Relaxed structures: Cu3Al

The amount of Cd in Cu3Al was varied, by putting it in place of one Al atom in cells of 32 and 16 atoms. In each cell the atoms and the lattice relaxed.

Cu3Al (Fm-3m), relaxed in r2SCAN+rVV10+SOC:
{"group": "Fm-3m", "cell": {"a": 5.763}, "sites": [["Al", "4b", 0, 0, 0.5], ["Cu", "4a", 0, 0, 0], ["Cu", "8c", 0.25, 0.25, 0.25]]}

Cu3Al (Fm-3m), relaxed in HISS:
{"group": "Fm-3m", "cell": {"a": 5.832}, "sites": [["Al", "4b", 0, 0, 0.5], ["Cu", "4a", 0, 0, 0], ["Cu", "8c", 0.25, 0.25, 0.25]]}

Cd substituting for Al in Cu3Al (Fm-3m), 12.5% Cd, relaxed in r2SCAN:
{"group": "Fm-3m", "cell": {"a": 11.624}, "sites": [["Al", "4a", 0, 0, 0], ["Al", "24d", 0, 0.25, 0.25], ["Cd", "4b", 0, 0, 0.5], ["Cu", "8c", 0.25, 0.25, 0.25], ["Cu", "24e", 0, 0, 0.249], ["Cu", "32f", 0.1251, 0.1251, 0.1251], ["Cu", "32f", 0.1289, 0.1289, 0.3711]]}

Cd substituting for Al in Cu3Al (Fm-3m), 12.5% Cd, relaxed in PBEsol:
{"group": "Fm-3m", "cell": {"a": 11.59}, "sites": [["Al", "4a", 0, 0, 0], ["Al", "24d", 0, 0.25, 0.25], ["Cd", "4b", 0, 0, 0.5], ["Cu", "8c", 0.25, 0.25, 0.25], ["Cu", "24e", 0, 0, 0.2492], ["Cu", "32f", 0.1251, 0.1251, 0.1251], ["Cu", "32f", 0.1287, 0.1287, 0.3713]]}

Cd substituting for Al in Cu3Al (Fm-3m), 12.5% Cd, relaxed in r2SCAN+rVV10+SOC:
{"group": "Fm-3m", "cell": {"a": 11.583}, "sites": [["Al", "4a", 0, 0, 0], ["Al", "24d", 0, 0.25, 0.25], ["Cd", "4b", 0, 0, 0.5], ["Cu", "8c", 0.25, 0.25, 0.25], ["Cu", "24e", 0, 0, 0.2491], ["Cu", "32f", 0.1251, 0.1251, 0.1251], ["Cu", "32f", 0.1288, 0.1288, 0.3712]]}

Cd substituting for Al in Cu3Al (Fm-3m), 12.5% Cd, relaxed in HISS:
{"group": "Fm-3m", "cell": {"a": 11.728}, "sites": [["Al", "4a", 0, 0, 0], ["Al", "24d", 0, 0.25, 0.25], ["Cd", "4b", 0, 0, 0.5], ["Cu", "8c", 0.25, 0.25, 0.25], ["Cu", "24e", 0, 0, 0.2491], ["Cu", "32f", 0.1251, 0.1251, 0.1251], ["Cu", "32f", 0.1291, 0.1291, 0.3709]]}

Cd substituting for Al in Cu3Al (Fm-3m), 12.5% Cd, relaxed in HSE06:
{"group": "Fm-3m", "cell": {"a": 11.754}, "sites": [["Al", "4a", 0, 0, 0], ["Al", "24d", 0, 0.25, 0.25], ["Cd", "4b", 0, 0, 0.5], ["Cu", "8c", 0.25, 0.25, 0.25], ["Cu", "24e", 0, 0, 0.2492], ["Cu", "32f", 0.1251, 0.1251, 0.1251], ["Cu", "32f", 0.1291, 0.1291, 0.3709]]}

Cd substituting for Al in Cu3Al (Fm-3m), 25% Cd, relaxed in r2SCAN:
{"group": "Pm-3m", "cell": {"a": 5.841}, "sites": [["Al", "3d", 0, 0, 0.5], ["Cd", "1b", 0.5, 0.5, 0.5], ["Cu", "1a", 0, 0, 0], ["Cu", "3c", 0, 0.5, 0.5], ["Cu", "8g", 0.2418, 0.2418, 0.2418]]}

Cd substituting for Al in Cu3Al (Fm-3m), 25% Cd, relaxed in PBEsol:
{"group": "Pm-3m", "cell": {"a": 5.822}, "sites": [["Al", "3d", 0, 0, 0.5], ["Cd", "1b", 0.5, 0.5, 0.5], ["Cu", "1a", 0, 0, 0], ["Cu", "3c", 0, 0.5, 0.5], ["Cu", "8g", 0.2422, 0.2422, 0.2422]]}

Cd substituting for Al in Cu3Al (Fm-3m), 25% Cd, relaxed in r2SCAN+rVV10+SOC:
{"group": "Pm-3m", "cell": {"a": 5.82}, "sites": [["Al", "3d", 0, 0, 0.5], ["Cd", "1b", 0.5, 0.5, 0.5], ["Cu", "1a", 0, 0, 0], ["Cu", "3c", 0, 0.5, 0.5], ["Cu", "8g", 0.2421, 0.2421, 0.2421]]}

Cd substituting for Al in Cu3Al (Fm-3m), 25% Cd, relaxed in HISS:
{"group": "Pm-3m", "cell": {"a": 5.897}, "sites": [["Al", "3d", 0, 0, 0.5], ["Cd", "1b", 0.5, 0.5, 0.5], ["Cu", "1a", 0, 0, 0], ["Cu", "3c", 0, 0.5, 0.5], ["Cu", "8g", 0.2415, 0.2415, 0.2415]]}

Cd substituting for Al in Cu3Al (Fm-3m), 25% Cd, relaxed in HSE06:
{"group": "Pm-3m", "cell": {"a": 5.91}, "sites": [["Al", "3d", 0, 0, 0.5], ["Cd", "1b", 0.5, 0.5, 0.5], ["Cu", "1a", 0, 0, 0], ["Cu", "3c", 0, 0.5, 0.5], ["Cu", "8g", 0.2415, 0.2415, 0.2415]]}
